Relaxed structures: Au2Ag

One point defect at a time was put into Au2Ag: Ag vacancy; Au vacancy; O interstitial. The perfect cell has 27 atoms. Its lattice was held, and the atoms relaxed.

Au2Ag (P-3m1), relaxed in PBEsol (Quantum ESPRESSO):
{"group": "P-3m1", "cell": {"a": 2.88, "c": 7.031}, "sites": [["Ag", "1b", 0, 0, 0.5], ["Au", "2d", "1/3", "2/3", 0.8305]]}

A neutral Ag vacancy in Au2Ag (P-3m1), 27-atom cell, relaxed in PBEsol (Quantum ESPRESSO):
{"group": "R-3m", "cell": {"a": 8.64, "c": 21.094}, "sites": [["Ag", "6c", 0, 0, 0.1666], ["Ag", "18g", 0, 0.3291, 0.5], ["Au", "18h", 0.1093, 0.2186, 0.3912], ["Au", "18h", 0.1101, 0.555, 0.7233], ["Au", "18h", 0.111, 0.2219, 0.7234]]}

A neutral Au vacancy in Au2Ag (P-3m1), 27-atom cell, relaxed in PBEsol (Quantum ESPRESSO):
{"group": "R3m", "cell": {"a": 8.64, "c": 21.094}, "sites": [["Ag", "9b", 0.2193, 0.1097, 0.6096], ["Ag", "9b", 0.2217, 0.4434, 0.6109], ["Ag", "9b", 0.222, 0.111, 0.2775], ["Au", "3a", 0, 0, 0.168], ["Au", "3a", 0, 0, 0.8343], ["Au", "9b", 0.1092, 0.2183, 0.3897], ["Au", "9b", 0.1104, 0.5552, 0.7215], ["Au", "9b", 0.1108, 0.2216, 0.7213], ["Au", "18c", 0.0001, 0.327, 0.5008]]}

A neutral O interstitial in Au2Ag (P-3m1), 27-atom cell, relaxed in PBEsol (Quantum ESPRESSO):
{"group": "R3m", "cell": {"a": 8.64, "c": 21.094}, "sites": [["Ag", "9b", 0.2122, 0.4243, 0.6128], ["Ag", "9b", 0.2215, 0.1107, 0.2831], ["Ag", "9b", 0.2221, 0.1111, 0.6176], ["Au", "3a", 0, 0, 0.1718], ["Au", "3a", 0, 0, 0.5078], ["Au", "3a", 0, 0, 0.8405], ["Au", "9b", 0.0883, 0.5441, 0.7317], ["Au", "9b", 0.1108, 0.5554, 0.3942], ["Au", "9b", 0.1111, 0.2221, 0.3936], ["Au", "18c", 0.0002, 0.3334, 0.8403], ["O", "3a", 0, 0, 0.0048]]}
